Li4Fe3CoS8 (R-3m)

This crystal was built from Li4Fe3CoO8 (R-3m) by replacing O by S.

How was it computed?
The geometry is from PBEsol (Quantum ESPRESSO, 40 Ry cutoff) under symmetry constraints.

Computing times, on virtual CPUs of a shared server
Method | k-points | One run
PBEsol (Quantum ESPRESSO) | 6×6×6 | 3.6 min on 16 CPUs
One run is the wall time to compute the 16-atom cell from scratch, at fixed geometry with those k-points, plus any analysis of its bands, orbitals and charges, which differs between methods.

The density of states is a broadened average over interpolated bands, and can be 20% or more from the value at the Fermi level itself. The formation energy's elemental references include the S8 molecule. The spins were started parallel, and another order may lie lower.

Where are the atoms?
The crystal is trigonal (R-3m). Its primitive cell in POSCAR format:
Li4Fe3CoS8
1.0
5.6782 3.3687 -1.9449
5.6782 0 3.8899
5.6782 -3.3687 -1.9449
Li S Fe Co
4 8 3 1
Direct
0.5 0.5 0.5
0 0 0.5
0 0.5 0
0.5 0 0
0.2648 0.2648 0.2648
0.7661 0.7661 0.2636
0.7661 0.2636 0.7661
0.7352 0.7352 0.7352
0.2636 0.7661 0.7661
0.2339 0.2339 0.7364
0.2339 0.7364 0.2339
0.7364 0.2339 0.2339
0.5 0.5 0
0.5 0 0.5
0 0.5 0.5
0 0 0

What does the calculation predict?
Property | PBEsol
Formation energy (eV/atom) | −0.768
Spin moment per atom (μB) | 0.19
Volume per atom (Å³) | 13.95
Density of states within 0.4 eV of E_F (states/eV per atom) | 0.56

It has no band gap in PBEsol, and the states at the Fermi level are mainly Fe d.